Relaxed structures: InAl3SbAs3

Biaxial strain was applied to InAl3SbAs3 in the (10-10) plane. Positive strain is tensile. Indices refer to the conventional cell of the ordered crystal (P3m1). The atoms and the rest of the lattice relaxed, so that the only stress is the imposed one.

InAl3SbAs3 (P3m1), relaxed in N12 (VASP):
{"group": "P3m1", "cell": {"a": 4.134, "c": 13.599}, "sites": [["Al", "1b", "1/3", "2/3", 0.5041], ["Al", "1c", "2/3", "1/3", 0.2691], ["Al", "1c", "2/3", "1/3", 0.7395], ["As", "1b", "1/3", "2/3", 0.6845], ["As", "1c", "2/3", "1/3", 0.4492], ["As", "1c", "2/3", "1/3", 0.9187], ["In", "1b", "1/3", "2/3", 0.9905], ["Sb", "1b", "1/3", "2/3", 0.1965]]}

InAl3SbAs3 (P3m1), relaxed in r2SCAN+SOC (our DFT code):
{"group": "P3m1", "cell": {"a": 4.165, "c": 13.728}, "sites": [["Al", "1b", "1/3", "2/3", 0.5045], ["Al", "1c", "2/3", "1/3", 0.2686], ["Al", "1c", "2/3", "1/3", 0.7402], ["As", "1b", "1/3", "2/3", 0.6846], ["As", "1c", "2/3", "1/3", 0.4486], ["As", "1c", "2/3", "1/3", 0.9191], ["In", "1b", "1/3", "2/3", 0.9908], ["Sb", "1b", "1/3", "2/3", 0.1957]]}

InAl3SbAs3 (P3m1), relaxed in optB88-vdW (CP2K):
{"group": "P3m1", "cell": {"a": 4.212, "c": 13.9}, "sites": [["Al", "1b", "1/3", "2/3", 0.5046], ["Al", "1c", "2/3", "1/3", 0.2686], ["Al", "1c", "2/3", "1/3", 0.7398], ["As", "1b", "1/3", "2/3", 0.6842], ["As", "1c", "2/3", "1/3", 0.4484], ["As", "1c", "2/3", "1/3", 0.9181], ["In", "1b", "1/3", "2/3", 0.9912], ["Sb", "1b", "1/3", "2/3", 0.197]]}

InAl3SbAs3 (P3m1), -3% biaxial strain in the (10-10) plane, relaxed in HSE06 (our DFT code):
{"group": "Cm", "cell": {"a": 7.371, "b": 4.043, "c": 13.303, "beta": 90.07}, "sites": [["Al", "2a", 0.1689, 0.5, 0.7323], ["Al", "2a", 0.169, 0.5, 0.2614], ["Al", "2a", 0.3309, 0, 0.4967], ["As", "2a", 0.1576, 0.5, 0.0798], ["As", "2a", 0.1597, 0.5, 0.5499], ["As", "2a", 0.3405, 0, 0.3141], ["In", "2a", 0.3309, 0, 0.0103], ["Sb", "2a", 0.3423, 0, 0.8035]]}

InAl3SbAs3 (P3m1), -3% biaxial strain in the (10-10) plane, relaxed in PBEsol (our DFT code):
{"group": "Cm", "cell": {"a": 7.366, "b": 4.034, "c": 13.271, "beta": 90.1}, "sites": [["Al", "2a", 0.1698, 0.5, 0.2618], ["Al", "2a", 0.1712, 0.5, 0.7322], ["Al", "2a", 0.3298, 0, 0.4968], ["As", "2a", 0.1554, 0.5, 0.0799], ["As", "2a", 0.1583, 0.5, 0.5494], ["As", "2a", 0.3417, 0, 0.3138], ["In", "2a", 0.3289, 0, 0.0103], ["Sb", "2a", 0.345, 0, 0.8038]]}

InAl3SbAs3 (P3m1), -3% biaxial strain in the (10-10) plane, relaxed in r2SCAN (our DFT code):
{"group": "Cm", "cell": {"a": 7.367, "b": 4.041, "c": 13.317, "beta": 90.08}, "sites": [["Al", "2a", 0.1689, 0.5, 0.2613], ["Al", "2a", 0.169, 0.5, 0.7321], ["Al", "2a", 0.3311, 0, 0.4965], ["As", "2a", 0.1574, 0.5, 0.0802], ["As", "2a", 0.16, 0.5, 0.5499], ["As", "2a", 0.3404, 0, 0.3142], ["In", "2a", 0.3307, 0, 0.0102], ["Sb", "2a", 0.3425, 0, 0.8036]]}

InAl3SbAs3 (P3m1), -3% biaxial strain in the (10-10) plane, relaxed in N12 (VASP):
{"group": "Cm", "cell": {"a": 7.313, "b": 4.01, "c": 13.191, "beta": 90.06}, "sites": [["Al", "2a", 0.1692, 0.5, 0.7315], ["Al", "2a", 0.1696, 0.5, 0.2621], ["Al", "2a", 0.3304, 0, 0.4967], ["As", "2a", 0.1573, 0.5, 0.0807], ["As", "2a", 0.1591, 0.5, 0.5492], ["As", "2a", 0.3411, 0, 0.3141], ["In", "2a", 0.3306, 0, 0.0107], ["Sb", "2a", 0.3427, 0, 0.803]]}

InAl3SbAs3 (P3m1), -3% biaxial strain in the (10-10) plane, relaxed in LDA (GPAW):
{"group": "Cm", "cell": {"a": 7.303, "b": 3.998, "c": 13.156, "beta": 90.09}, "sites": [["Al", "2a", 0.1695, 0.5, 0.2613], ["Al", "2a", 0.1704, 0.5, 0.7329], ["Al", "2a", 0.3303, 0, 0.4969], ["As", "2a", 0.1559, 0.5, 0.0791], ["As", "2a", 0.1586, 0.5, 0.5499], ["As", "2a", 0.3416, 0, 0.3136], ["In", "2a", 0.3295, 0, 0.01], ["Sb", "2a", 0.3443, 0, 0.8042]]}

InAl3SbAs3 (P3m1), -3% biaxial strain in the (10-10) plane, relaxed in r2SCAN+SOC (our DFT code):
{"group": "Cm", "cell": {"a": 7.365, "b": 4.04, "c": 13.316, "beta": 90.08}, "sites": [["Al", "2a", 0.1689, 0.5, 0.2612], ["Al", "2a", 0.1689, 0.5, 0.7321], ["Al", "2a", 0.3311, 0, 0.4965], ["As", "2a", 0.1574, 0.5, 0.0802], ["As", "2a", 0.16, 0.5, 0.55], ["As", "2a", 0.3404, 0, 0.3142], ["In", "2a", 0.3308, 0, 0.0102], ["Sb", "2a", 0.3424, 0, 0.8036]]}

InAl3SbAs3 (P3m1), -3% biaxial strain in the (10-10) plane, relaxed in optB88-vdW (CP2K):
{"group": "Cm", "cell": {"a": 7.442, "b": 4.086, "c": 13.483, "beta": 90.07}, "sites": [["Al", "2a", 0.1695, 0.5, 0.2614], ["Al", "2a", 0.1696, 0.5, 0.7321], ["Al", "2a", 0.3309, 0, 0.4963], ["As", "2a", 0.1568, 0.5, 0.0811], ["As", "2a", 0.1602, 0.5, 0.5504], ["As", "2a", 0.3405, 0, 0.3146], ["In", "2a", 0.3299, 0, 0.0096], ["Sb", "2a", 0.3426, 0, 0.8024]]}

InAl3SbAs3 (P3m1), -1.5% biaxial strain in the (10-10) plane, relaxed in HSE06 (our DFT code):
{"group": "Cm", "cell": {"a": 7.292, "b": 4.105, "c": 13.509, "beta": 90.03}, "sites": [["Al", "2a", 0.1673, 0.5, 0.732], ["Al", "2a", 0.1677, 0.5, 0.2606], ["Al", "2a", 0.3323, 0, 0.4962], ["As", "2a", 0.1625, 0.5, 0.0802], ["As", "2a", 0.1635, 0.5, 0.5507], ["As", "2a", 0.3367, 0, 0.3147], ["In", "2a", 0.3325, 0, 0.0097], ["Sb", "2a", 0.3373, 0, 0.8039]]}

InAl3SbAs3 (P3m1), -1.5% biaxial strain in the (10-10) plane, relaxed in PBEsol (our DFT code):
{"group": "Cm", "cell": {"a": 7.281, "b": 4.096, "c": 13.477, "beta": 90.03}, "sites": [["Al", "2a", 0.1679, 0.5, 0.7319], ["Al", "2a", 0.168, 0.5, 0.2609], ["Al", "2a", 0.332, 0, 0.4963], ["As", "2a", 0.1618, 0.5, 0.0802], ["As", "2a", 0.163, 0.5, 0.5503], ["As", "2a", 0.3373, 0, 0.3145], ["In", "2a", 0.3319, 0, 0.0097], ["Sb", "2a", 0.3381, 0, 0.8042]]}

InAl3SbAs3 (P3m1), -1.5% biaxial strain in the (10-10) plane, relaxed in r2SCAN (our DFT code):
{"group": "Cm", "cell": {"a": 7.288, "b": 4.103, "c": 13.523, "beta": 90.03}, "sites": [["Al", "2a", 0.1674, 0.5, 0.7317], ["Al", "2a", 0.1677, 0.5, 0.2605], ["Al", "2a", 0.3324, 0, 0.4959], ["As", "2a", 0.1624, 0.5, 0.0806], ["As", "2a", 0.1635, 0.5, 0.5507], ["As", "2a", 0.3367, 0, 0.3148], ["In", "2a", 0.3324, 0, 0.0097], ["Sb", "2a", 0.3374, 0, 0.804]]}

InAl3SbAs3 (P3m1), -1.5% biaxial strain in the (10-10) plane, relaxed in N12 (VASP):
{"group": "Cm", "cell": {"a": 7.233, "b": 4.072, "c": 13.395, "beta": 90.02}, "sites": [["Al", "2a", 0.1675, 0.5, 0.7312], ["Al", "2a", 0.1679, 0.5, 0.2611], ["Al", "2a", 0.3321, 0, 0.4962], ["As", "2a", 0.1624, 0.5, 0.0811], ["As", "2a", 0.1632, 0.5, 0.5501], ["As", "2a", 0.337, 0, 0.3148], ["In", "2a", 0.3324, 0, 0.0102], ["Sb", "2a", 0.3375, 0, 0.8034]]}

InAl3SbAs3 (P3m1), -1.5% biaxial strain in the (10-10) plane, relaxed in LDA (GPAW):
{"group": "Cm", "cell": {"a": 7.218, "b": 4.06, "c": 13.36, "beta": 90.03}, "sites": [["Al", "2a", 0.1677, 0.5, 0.7326], ["Al", "2a", 0.1679, 0.5, 0.2604], ["Al", "2a", 0.3322, 0, 0.4963], ["As", "2a", 0.1619, 0.5, 0.0794], ["As", "2a", 0.163, 0.5, 0.5508], ["As", "2a", 0.3372, 0, 0.3143], ["In", "2a", 0.332, 0, 0.0094], ["Sb", "2a", 0.3379, 0, 0.8048]]}

InAl3SbAs3 (P3m1), -1.5% biaxial strain in the (10-10) plane, relaxed in r2SCAN+SOC (our DFT code):
{"group": "Cm", "cell": {"a": 7.287, "b": 4.103, "c": 13.522, "beta": 90.03}, "sites": [["Al", "2a", 0.1674, 0.5, 0.7317], ["Al", "2a", 0.1677, 0.5, 0.2605], ["Al", "2a", 0.3324, 0, 0.4959], ["As", "2a", 0.1624, 0.5, 0.0806], ["As", "2a", 0.1636, 0.5, 0.5508], ["As", "2a", 0.3367, 0, 0.3148], ["In", "2a", 0.3324, 0, 0.0097], ["Sb", "2a", 0.3374, 0, 0.804]]}

InAl3SbAs3 (P3m1), -1.5% biaxial strain in the (10-10) plane, relaxed in optB88-vdW (CP2K):
{"group": "Cm", "cell": {"a": 7.365, "b": 4.149, "c": 13.691, "beta": 90.03}, "sites": [["Al", "2a", 0.1677, 0.5, 0.7317], ["Al", "2a", 0.1679, 0.5, 0.2608], ["Al", "2a", 0.3323, 0, 0.4958], ["As", "2a", 0.1622, 0.5, 0.0815], ["As", "2a", 0.1637, 0.5, 0.551], ["As", "2a", 0.3367, 0, 0.3152], ["In", "2a", 0.3321, 0, 0.0092], ["Sb", "2a", 0.3374, 0, 0.8028]]}

InAl3SbAs3 (P3m1), +1.5% biaxial strain in the (10-10) plane, relaxed in HSE06 (our DFT code):
{"group": "Cm", "cell": {"a": 7.152, "b": 4.23, "c": 13.921, "beta": 90.01}, "sites": [["Al", "2a", 0.166, 0.5, 0.4953], ["Al", "2a", 0.3335, 0, 0.7314], ["Al", "2a", 0.3342, 0, 0.2593], ["As", "2a", 0.1696, 0.5, 0.3157], ["As", "2a", 0.3298, 0, 0.0808], ["As", "2a", 0.3306, 0, 0.552], ["In", "2a", 0.1663, 0.5, 0.009], ["Sb", "2a", 0.17, 0.5, 0.8045]]}

InAl3SbAs3 (P3m1), +1.5% biaxial strain in the (10-10) plane, relaxed in PBEsol (our DFT code):
{"group": "Cm", "cell": {"a": 7.13, "b": 4.221, "c": 13.887, "beta": 90.01}, "sites": [["Al", "2a", 0.1659, 0.5, 0.4953], ["Al", "2a", 0.3337, 0, 0.7313], ["Al", "2a", 0.3344, 0, 0.2595], ["As", "2a", 0.1701, 0.5, 0.3156], ["As", "2a", 0.3293, 0, 0.0808], ["As", "2a", 0.3302, 0, 0.5518], ["In", "2a", 0.166, 0.5, 0.0088], ["Sb", "2a", 0.1704, 0.5, 0.8049]]}

InAl3SbAs3 (P3m1), +1.5% biaxial strain in the (10-10) plane, relaxed in r2SCAN (our DFT code):
{"group": "Cm", "cell": {"a": 7.149, "b": 4.228, "c": 13.935, "beta": 90.02}, "sites": [["Al", "2a", 0.1658, 0.5, 0.7407], ["Al", "2a", 0.1664, 0.5, 0.2689], ["Al", "2a", 0.334, 0, 0.5049], ["As", "2a", 0.1694, 0.5, 0.4481], ["As", "2a", 0.1703, 0.5, 0.9187], ["As", "2a", 0.3304, 0, 0.6842], ["In", "2a", 0.3337, 0, 0.991], ["Sb", "2a", 0.3299, 0, 0.1955]]}

InAl3SbAs3 (P3m1), +1.5% biaxial strain in the (10-10) plane, relaxed in N12 (VASP):
{"group": "Cm", "cell": {"a": 7.093, "b": 4.196, "c": 13.803, "beta": 90.01}, "sites": [["Al", "2a", 0.1658, 0.5, 0.4954], ["Al", "2a", 0.3335, 0, 0.7306], ["Al", "2a", 0.3343, 0, 0.2599], ["As", "2a", 0.1698, 0.5, 0.316], ["As", "2a", 0.3298, 0, 0.0816], ["As", "2a", 0.3304, 0, 0.5515], ["In", "2a", 0.1663, 0.5, 0.0092], ["Sb", "2a", 0.17, 0.5, 0.8037]]}

InAl3SbAs3 (P3m1), +1.5% biaxial strain in the (10-10) plane, relaxed in LDA (GPAW):
{"group": "Cm", "cell": {"a": 7.067, "b": 4.184, "c": 13.766, "beta": 90.01}, "sites": [["Al", "2a", 0.166, 0.5, 0.4954], ["Al", "2a", 0.3336, 0, 0.7321], ["Al", "2a", 0.3343, 0, 0.2589], ["As", "2a", 0.1701, 0.5, 0.3154], ["As", "2a", 0.3293, 0, 0.08], ["As", "2a", 0.3302, 0, 0.5522], ["In", "2a", 0.1661, 0.5, 0.0085], ["Sb", "2a", 0.1704, 0.5, 0.8055]]}

InAl3SbAs3 (P3m1), +1.5% biaxial strain in the (10-10) plane, relaxed in r2SCAN+SOC (our DFT code):
{"group": "Cm", "cell": {"a": 7.148, "b": 4.228, "c": 13.934, "beta": 90.02}, "sites": [["Al", "2a", 0.166, 0.5, 0.4951], ["Al", "2a", 0.3336, 0, 0.7311], ["Al", "2a", 0.3342, 0, 0.2593], ["As", "2a", 0.1696, 0.5, 0.3158], ["As", "2a", 0.3297, 0, 0.0812], ["As", "2a", 0.3306, 0, 0.552], ["In", "2a", 0.1663, 0.5, 0.009], ["Sb", "2a", 0.1701, 0.5, 0.8045]]}

InAl3SbAs3 (P3m1), +1.5% biaxial strain in the (10-10) plane, relaxed in optB88-vdW (CP2K):
{"group": "Cm", "cell": {"a": 7.231, "b": 4.275, "c": 14.108, "beta": 90.01}, "sites": [["Al", "2a", 0.1658, 0.5, 0.495], ["Al", "2a", 0.3338, 0, 0.731], ["Al", "2a", 0.3344, 0, 0.2597], ["As", "2a", 0.1696, 0.5, 0.3162], ["As", "2a", 0.3296, 0, 0.0822], ["As", "2a", 0.3307, 0, 0.5521], ["In", "2a", 0.1661, 0.5, 0.0086], ["Sb", "2a", 0.17, 0.5, 0.8031]]}

InAl3SbAs3 (P3m1), +3% biaxial strain in the (10-10) plane, relaxed in HSE06 (our DFT code):
{"group": "Cm", "cell": {"a": 7.09, "b": 4.293, "c": 14.126, "beta": 90.02}, "sites": [["Al", "2a", 0.1654, 0.5, 0.4949], ["Al", "2a", 0.3335, 0, 0.7311], ["Al", "2a", 0.3348, 0, 0.2589], ["As", "2a", 0.1722, 0.5, 0.3161], ["As", "2a", 0.3268, 0, 0.0811], ["As", "2a", 0.3281, 0, 0.5524], ["In", "2a", 0.1664, 0.5, 0.0088], ["Sb", "2a", 0.1729, 0.5, 0.8045]]}

InAl3SbAs3 (P3m1), +3% biaxial strain in the (10-10) plane, relaxed in PBEsol (our DFT code):
{"group": "Cm", "cell": {"a": 7.062, "b": 4.283, "c": 14.092, "beta": 90.01}, "sites": [["Al", "2a", 0.1655, 0.5, 0.5051], ["Al", "2a", 0.3328, 0, 0.2692], ["Al", "2a", 0.3353, 0, 0.741], ["As", "2a", 0.1733, 0.5, 0.6839], ["As", "2a", 0.3262, 0, 0.9188], ["As", "2a", 0.3276, 0, 0.4478], ["In", "2a", 0.1663, 0.5, 0.9912], ["Sb", "2a", 0.173, 0.5, 0.1949]]}

InAl3SbAs3 (P3m1), +3% biaxial strain in the (10-10) plane, relaxed in r2SCAN (our DFT code):
{"group": "Cm", "cell": {"a": 7.089, "b": 4.291, "c": 14.141, "beta": 90.03}, "sites": [["Al", "2a", 0.1654, 0.5, 0.4947], ["Al", "2a", 0.3335, 0, 0.7309], ["Al", "2a", 0.3348, 0, 0.2589], ["As", "2a", 0.1722, 0.5, 0.3162], ["As", "2a", 0.3267, 0, 0.0816], ["As", "2a", 0.3282, 0, 0.5524], ["In", "2a", 0.1663, 0.5, 0.0088], ["Sb", "2a", 0.173, 0.5, 0.8045]]}

InAl3SbAs3 (P3m1), +3% biaxial strain in the (10-10) plane, relaxed in N12 (VASP):
{"group": "Cm", "cell": {"a": 7.031, "b": 4.258, "c": 14.007, "beta": 90.01}, "sites": [["Al", "2a", 0.1649, 0.5, 0.7406], ["Al", "2a", 0.1668, 0.5, 0.2699], ["Al", "2a", 0.3347, 0, 0.5049], ["As", "2a", 0.1722, 0.5, 0.4481], ["As", "2a", 0.1733, 0.5, 0.9179], ["As", "2a", 0.3274, 0, 0.6835], ["In", "2a", 0.3335, 0, 0.9908], ["Sb", "2a", 0.3272, 0, 0.1962]]}

InAl3SbAs3 (P3m1), +3% biaxial strain in the (10-10) plane, relaxed in LDA (GPAW):
{"group": "Cm", "cell": {"a": 6.999, "b": 4.246, "c": 13.97, "beta": 90.0}, "sites": [["Al", "2a", 0.1656, 0.5, 0.505], ["Al", "2a", 0.3329, 0, 0.2683], ["Al", "2a", 0.3352, 0, 0.7416], ["As", "2a", 0.1733, 0.5, 0.6841], ["As", "2a", 0.3261, 0, 0.9197], ["As", "2a", 0.3276, 0, 0.4473], ["In", "2a", 0.1662, 0.5, 0.9917], ["Sb", "2a", 0.173, 0.5, 0.1943]]}

InAl3SbAs3 (P3m1), +3% biaxial strain in the (10-10) plane, relaxed in r2SCAN+SOC (our DFT code):
{"group": "Cm", "cell": {"a": 7.087, "b": 4.29, "c": 14.14, "beta": 90.03}, "sites": [["Al", "2a", 0.1654, 0.5, 0.4947], ["Al", "2a", 0.3335, 0, 0.7309], ["Al", "2a", 0.3348, 0, 0.2589], ["As", "2a", 0.1722, 0.5, 0.3162], ["As", "2a", 0.3266, 0, 0.0815], ["As", "2a", 0.3282, 0, 0.5524], ["In", "2a", 0.1663, 0.5, 0.0088], ["Sb", "2a", 0.173, 0.5, 0.8045]]}

InAl3SbAs3 (P3m1), +3% biaxial strain in the (10-10) plane, relaxed in optB88-vdW (CP2K):
{"group": "Cm", "cell": {"a": 7.171, "b": 4.338, "c": 14.317, "beta": 90.0}, "sites": [["Al", "2a", 0.165, 0.5, 0.4946], ["Al", "2a", 0.3335, 0, 0.7303], ["Al", "2a", 0.3352, 0, 0.2595], ["As", "2a", 0.1722, 0.5, 0.3167], ["As", "2a", 0.3267, 0, 0.0826], ["As", "2a", 0.328, 0, 0.5523], ["In", "2a", 0.1663, 0.5, 0.0087], ["Sb", "2a", 0.1731, 0.5, 0.8032]]}

InAl3SbAs3 (P3m1), +3% biaxial strain in the (10-10) plane, other dimensions held, relaxed in HSE06 (our DFT code):
{"group": "Cm", "cell": {"a": 7.219, "b": 4.293, "c": 14.126, "beta": 90.0}, "sites": [["Al", "2a", 0.1657, 0.5, 0.5049], ["Al", "2a", 0.3335, 0, 0.2684], ["Al", "2a", 0.3343, 0, 0.741], ["As", "2a", 0.1698, 0.5, 0.6841], ["As", "2a", 0.3295, 0, 0.9193], ["As", "2a", 0.3302, 0, 0.4477], ["In", "2a", 0.1666, 0.5, 0.9907], ["Sb", "2a", 0.1704, 0.5, 0.1959]]}

InAl3SbAs3 (P3m1), +3% biaxial strain in the (10-10) plane, other dimensions held, relaxed in PBEsol (our DFT code):
{"group": "Cm", "cell": {"a": 7.203, "b": 4.283, "c": 14.092, "beta": 90.0}, "sites": [["Al", "2a", 0.1658, 0.5, 0.5048], ["Al", "2a", 0.3331, 0, 0.2686], ["Al", "2a", 0.3346, 0, 0.7409], ["As", "2a", 0.1704, 0.5, 0.6842], ["As", "2a", 0.3293, 0, 0.9194], ["As", "2a", 0.3301, 0, 0.4479], ["In", "2a", 0.1665, 0.5, 0.9908], ["Sb", "2a", 0.1702, 0.5, 0.1954]]}

InAl3SbAs3 (P3m1), +3% biaxial strain in the (10-10) plane, other dimensions held, relaxed in r2SCAN (our DFT code):
{"group": "Cm", "cell": {"a": 7.216, "b": 4.291, "c": 14.141, "beta": 90.0}, "sites": [["Al", "2a", 0.1657, 0.5, 0.5051], ["Al", "2a", 0.3335, 0, 0.2687], ["Al", "2a", 0.3343, 0, 0.741], ["As", "2a", 0.1698, 0.5, 0.684], ["As", "2a", 0.3294, 0, 0.9189], ["As", "2a", 0.3302, 0, 0.4477], ["In", "2a", 0.1665, 0.5, 0.9907], ["Sb", "2a", 0.1705, 0.5, 0.1959]]}

InAl3SbAs3 (P3m1), +3% biaxial strain in the (10-10) plane, other dimensions held, relaxed in N12 (VASP):
{"group": "Cm", "cell": {"a": 7.161, "b": 4.258, "c": 14.007, "beta": 90.0}, "sites": [["Al", "2a", 0.1657, 0.5, 0.5047], ["Al", "2a", 0.3333, 0, 0.2693], ["Al", "2a", 0.3344, 0, 0.7406], ["As", "2a", 0.17, 0.5, 0.6838], ["As", "2a", 0.3295, 0, 0.9185], ["As", "2a", 0.3302, 0, 0.4482], ["In", "2a", 0.1666, 0.5, 0.9903], ["Sb", "2a", 0.1703, 0.5, 0.1967]]}

InAl3SbAs3 (P3m1), +3% biaxial strain in the (10-10) plane, other dimensions held, relaxed in LDA (GPAW):
{"group": "Cm", "cell": {"a": 7.14, "b": 4.246, "c": 13.97, "beta": 90.0}, "sites": [["Al", "2a", 0.1659, 0.5, 0.5047], ["Al", "2a", 0.3333, 0, 0.2677], ["Al", "2a", 0.3344, 0, 0.7414], ["As", "2a", 0.1703, 0.5, 0.6845], ["As", "2a", 0.3293, 0, 0.9203], ["As", "2a", 0.3301, 0, 0.4474], ["In", "2a", 0.1664, 0.5, 0.9912], ["Sb", "2a", 0.1703, 0.5, 0.1948]]}

InAl3SbAs3 (P3m1), +3% biaxial strain in the (10-10) plane, other dimensions held, relaxed in r2SCAN+SOC (our DFT code):
{"group": "Cm", "cell": {"a": 7.215, "b": 4.29, "c": 14.14, "beta": 90.0}, "sites": [["Al", "2a", 0.1657, 0.5, 0.5051], ["Al", "2a", 0.3335, 0, 0.2687], ["Al", "2a", 0.3343, 0, 0.741], ["As", "2a", 0.1698, 0.5, 0.684], ["As", "2a", 0.3294, 0, 0.9189], ["As", "2a", 0.3303, 0, 0.4477], ["In", "2a", 0.1665, 0.5, 0.9907], ["Sb", "2a", 0.1704, 0.5, 0.1959]]}

InAl3SbAs3 (P3m1), +3% biaxial strain in the (10-10) plane, other dimensions held, relaxed in optB88-vdW (CP2K):
{"group": "Cm", "cell": {"a": 7.295, "b": 4.338, "c": 14.317, "beta": 90.0}, "sites": [["Al", "2a", 0.1655, 0.5, 0.5052], ["Al", "2a", 0.3333, 0, 0.2693], ["Al", "2a", 0.3345, 0, 0.7404], ["As", "2a", 0.1699, 0.5, 0.6836], ["As", "2a", 0.3295, 0, 0.9178], ["As", "2a", 0.3301, 0, 0.4478], ["In", "2a", 0.1666, 0.5, 0.9908], ["Sb", "2a", 0.1706, 0.5, 0.1971]]}
